Monoclinic Mg2TiSiO6 from first principles

This crystal was derived from MgSiO3 (C2/m; itself made from Ga2O3 by substitution) by replacing 50% of the Si by Ti in an ordered pattern.

Method
The geometry is from PBE (VASP, 520 eV cutoff) under symmetry constraints. Single-point runs followed with the hybrid PBEsol0 (VASP) and rSCAN (VASP). Values from the machine-learned potential MACE-MPA-0 follow a separate relaxation.

Computing times, on virtual CPUs of a shared server
Method | k-points | One run
PBE (VASP) | 10×5×10 | 4.1 min on 1 CPU
rSCAN (VASP) | 10×5×10 | 9.1 min on 2 CPUs
PBEsol0 (VASP) | 5×3×5 | 5.6 min on 16 CPUs
MACE-MPA-0 | n/a | under 1 s on 1 CPU
One run is the wall time to compute the 10-atom cell from scratch, at fixed geometry with those k-points, plus any analysis of its bands, orbitals and charges, which differs between methods.

Properties
Band gap (eV): PBE gives 2.06, PBEsol0 gives 4.41, rSCAN gives 2.40
Formation energy (eV/atom): PBE gives −2.731, MACE-MPA-0 gives −2.868
Volume per atom (Å³): PBE gives 10.09, MACE-MPA-0 gives 10.14
Bulk modulus (GPa): MACE-MPA-0 gives 152

In PBE the gap is indirect; the valence edge is mainly O p; the conduction edge is mainly Ti d. The force field rigid-ion Morse has no result, as it relaxes the crystal to another structure.

Stability
At 0 K, PBE finds no imaginary vibration at the zone centre. Its PBE energy of mixing from MgSiO3 and MgTiO3 in the C2/m structure is +28 meV/atom.

Structure
The crystal is monoclinic (Cm). Its primitive cell in extended XYZ format, in Å:
10
Lattice="0 2.8994 0 -1.4676 0 6.3032 5.5755 -1.4497 -0.2251" pbc="T T T"
O -1 1.45 4.861
O 5.246 0 1.151
O 2.97 1.45 2.771
O 0.966 0 3.151
O 1.922 0 0.928
O 2.037 1.45 5.242
Mg 3.991 1.45 0.986
Mg 0.29 0 5.183
Ti 2.906 0 4.123
Si 1.212 1.45 1.994

Ti has 6 O at 1.75 to 2.17 Å; Si has 6 O at 1.66 to 1.93 Å.